Monoclinic HfZr2Pt2Se10 from first principles

HfZr2Pt2Se10 was derived from Hf3Pt2Se10 (C2/m; itself made from HfSe2 by substitution) by replacing 66.7% of the Hf by Zr in an ordered pattern.

Method
We optimised the atoms and lattice with plane-wave HSE06+D3 in VASP, keeping the symmetry. For comparison we relaxed it with r2SCAN+D3(BJ) (VASP) and the machine-learned potential PET-MAD-S 1.6+D3(BJ).

Computing times, on virtual CPUs of a shared AMD EPYC server
Method | k-points | One run
HSE06+D3 (VASP) | 3×3×1 | 6.5 min on 8 CPUs
r2SCAN+D3(BJ) (VASP) | 7×7×2 | 3.3 min on 8 CPUs
PET-MAD-S 1.6+D3(BJ) | n/a | under 1 s on 1 CPU
One run is the wall time to compute the 15-atom cell from scratch, at fixed geometry with those k-points, plus any analysis of its bands, orbitals and charges, which differs between methods. Semilocal runs correct the energies, forces and stresses of HSE06+D3 (VASP) for a coarse k-mesh, and a single run's time leaves them out.

Spin-orbit coupling is left out of the properties listed below, though the crystal holds Pt. HSE06+D3 (VASP): In tests on layered crystals, this functional mostly had a layer's own lattice within 1%, but put the layers 2 to 3% too far apart. The HSE06+D3 k-mesh is coarse, which can put its gap about 0.1 eV off.

Structure
The crystal is monoclinic (C2/m). Its primitive cell in fractional coordinates:
a, b, c = 3.726, 7.347, 13.871 Å; α, β, γ = 89.98°, 90°, 104.69°
Se 0.6325 0.2649 0.9894
Se 0.3675 0.7351 0.0106
Se 0.2505 0.501 0.7811
Se 0.9822 0.9644 0.8096
Se 0.8171 0.6343 0.5753
Se 0.5832 0.1664 0.6075
Se 0.4168 0.8336 0.3925
Se 0.1829 0.3657 0.4247
Se 0.0178 0.0356 0.1904
Se 0.7495 0.499 0.2189
Zr 0.3825 0.7651 0.2049
Zr 0.6175 0.2349 0.7951
Hf 0 0 0
Pt 0.2029 0.4059 0.6017
Pt 0.7971 0.5941 0.3983

Properties
Property | HSE06+D3 | r2SCAN+D3(BJ) | PET-MAD-S 1.6+D3(BJ)
Band gap (eV) | 1.03 | 0.51 | n/a
Formation energy (eV/atom) | n/a | −1.093 | −1.100
Volume per atom (Å³) | 24.49 | 24.20 | 23.98
Bulk modulus (GPa) | n/a | n/a | 32

In HSE06+D3 the gap is indirect; the valence edge is mainly Se p. Rev-vdW-DF2 in the program VASP disagrees on the band gap, giving 0.09 eV.

Stability
At 0 K, PET-MAD-S 1.6+D3(BJ) finds no imaginary vibration in a supercell of 30 atoms.